Crystal record: CaMgLaGa (F-43m)

The starting structure is a calculated one from the Alexandria database (agm001363707).

Method
The DFT code relaxed the cell in r2SCAN, with the DFT code's soft PAW datasets, plane waves to 500 eV, Gaussian smearing of 0.1 eV. A copy was also relaxed with the hybrid HSE06.

Computing times, on virtual CPUs of a shared AMD EPYC server
Method | k-points | One run
r2SCAN | 9×9×9 | 32 s on 1 CPU
r2SCAN+D3(BJ) | 9×9×9 | 19 s on 1 CPU
HSE06 | 7×7×7 | 41 s on 4 CPUs
HSE12s+SOC | 7×7×7 | 2.2 min on 12 CPUs
One run is the wall time to compute the 4-atom cell from scratch, at fixed geometry with those k-points, plus any analysis of its bands, orbitals and charges, which differs between methods.

The plasma energy is the unscreened one, from the bands' slopes on the Fermi surface, which was sampled on a fine grid of its own, and not on the k-mesh. It is not the plasmon's energy, which is shifted by transitions between bands. Among metals that have been measured, Drude fits to optical data mostly come within 10% of such values for simple and noble metals. They are up to about 40% lower for transition metals and their compounds, and lower still for strongly correlated ones. The resistivity is only the part that phonons cause in a perfect, ordered crystal, by the Boltzmann equation with harmonic phonons and no thermal expansion. In tests, half of 74 compounds measured 1.1 to 2 times r2SCAN's value, or 1.2 to 2.1 times PBEsol's, in part from their defects. A quarter measured more, carbides often several times as much, and a few about a third less than was computed. HSE06 tends to make a metal's bands too wide and its moments too large, so a GGA is often nearer to measurement.

Structure
The crystal is cubic (F-43m). Its primitive cell in extended XYZ format, in Å:
4
Lattice="0 3.8166 3.8166 3.8166 0 3.8166 3.8166 3.8166 0" pbc="T T T"
Mg 5.725 5.725 5.725
Ca 0 0 0
Ga 1.908 1.908 1.908
La 3.817 3.817 3.817

Properties
Property | r2SCAN | HSE06
Formation energy (eV/atom) | −0.350 | −0.358
Volume per atom (Å³) | 27.80 | 28.00
Resistivity from phonons at 300 K (mean over directions), in μΩ cm | 32.1 | n/a
Drude plasma energy (mean over directions), in eV | 3.01 | n/a

It has no band gap in r2SCAN. It has none in HSE06 or HSE12s+SOC either.

Stability
At 0 K, r2SCAN finds no imaginary vibration in a supercell of 32 atoms.